Relaxed structures: Mg2SnGeN4

A uniaxial stress strained Mg2SnGeN4 along [001]. Positive strain is tensile. Indices refer to the conventional cell of the ordered crystal (Pc). The atoms and the rest of the lattice relaxed, so that the only stress is the imposed one.

Mg2SnGeN4 (Pc), -2% uniaxial strain along [001], relaxed in PBEsol (VASP):
{"group": "Pc", "cell": {"a": 5.312, "b": 5.748, "c": 8.411, "beta": 127.62}, "sites": [["Ge", "2a", 0.3753, 0.1721, 0.8742], ["Mg", "2a", 0.6172, 0.3272, 0.6218], ["Mg", "2a", 0.8679, 0.1577, 0.3746], ["N", "2a", 0.0329, 0.326, 0.6443], ["N", "2a", 0.2619, 0.1358, 0.3744], ["N", "2a", 0.4952, 0.3225, 0.1076], ["N", "2a", 0.7285, 0.1774, 0.8771], ["Sn", "2a", 0.1231, 0.3295, 0.1261]]}

Mg2SnGeN4 (Pc), -1% uniaxial strain along [001], relaxed in PBEsol (VASP):
{"group": "Pc", "cell": {"a": 5.32, "b": 5.73, "c": 8.497, "beta": 127.94}, "sites": [["Ge", "2a", 0.3752, 0.1722, 0.8745], ["Mg", "2a", 0.6177, 0.3268, 0.6225], ["Mg", "2a", 0.8685, 0.1582, 0.3749], ["N", "2a", 0.0326, 0.3253, 0.644], ["N", "2a", 0.2616, 0.1369, 0.3737], ["N", "2a", 0.4945, 0.3214, 0.1069], ["N", "2a", 0.728, 0.1783, 0.877], ["Sn", "2a", 0.1239, 0.3291, 0.1265]]}

Mg2SnGeN4 (Pc), +1% uniaxial strain along [001], relaxed in PBEsol (VASP):
{"group": "Pc", "cell": {"a": 5.341, "b": 5.695, "c": 8.586, "beta": 127.9}, "sites": [["Ge", "2a", 0.6251, 0.1725, 0.625], ["Mg", "2a", 0.119, 0.1592, 0.1247], ["Mg", "2a", 0.3711, 0.326, 0.8762], ["N", "2a", 0.282, 0.3195, 0.3944], ["N", "2a", 0.5158, 0.139, 0.1274], ["N", "2a", 0.745, 0.324, 0.8565], ["N", "2a", 0.973, 0.1801, 0.6231], ["Sn", "2a", 0.8711, 0.3284, 0.3727]]}

Mg2SnGeN4 (Pc), +2% uniaxial strain along [001], relaxed in PBEsol (VASP):
{"group": "Pc", "cell": {"a": 5.352, "b": 5.677, "c": 8.573, "beta": 127.39}, "sites": [["Ge", "2a", 0.6246, 0.1726, 0.6247], ["Mg", "2a", 0.1192, 0.1597, 0.1245], ["Mg", "2a", 0.3704, 0.3256, 0.8757], ["N", "2a", 0.2824, 0.3185, 0.395], ["N", "2a", 0.5166, 0.14, 0.128], ["N", "2a", 0.7452, 0.3233, 0.8567], ["N", "2a", 0.9724, 0.181, 0.6231], ["Sn", "2a", 0.8712, 0.328, 0.3724]]}

Mg2SnGeN4 (Pc), +2% uniaxial strain along [001], other dimensions held, relaxed in PBEsol (VASP):
{"group": "Pc", "cell": {"a": 5.371, "b": 5.713, "c": 8.609, "beta": 127.61}, "sites": [["Ge", "2a", 0.6248, 0.1728, 0.6248], ["Mg", "2a", 0.1193, 0.159, 0.1246], ["Mg", "2a", 0.3706, 0.326, 0.8759], ["N", "2a", 0.282, 0.3187, 0.3951], ["N", "2a", 0.5171, 0.1389, 0.1281], ["N", "2a", 0.7451, 0.3243, 0.8563], ["N", "2a", 0.9719, 0.1808, 0.6228], ["Sn", "2a", 0.8712, 0.328, 0.3725]]}
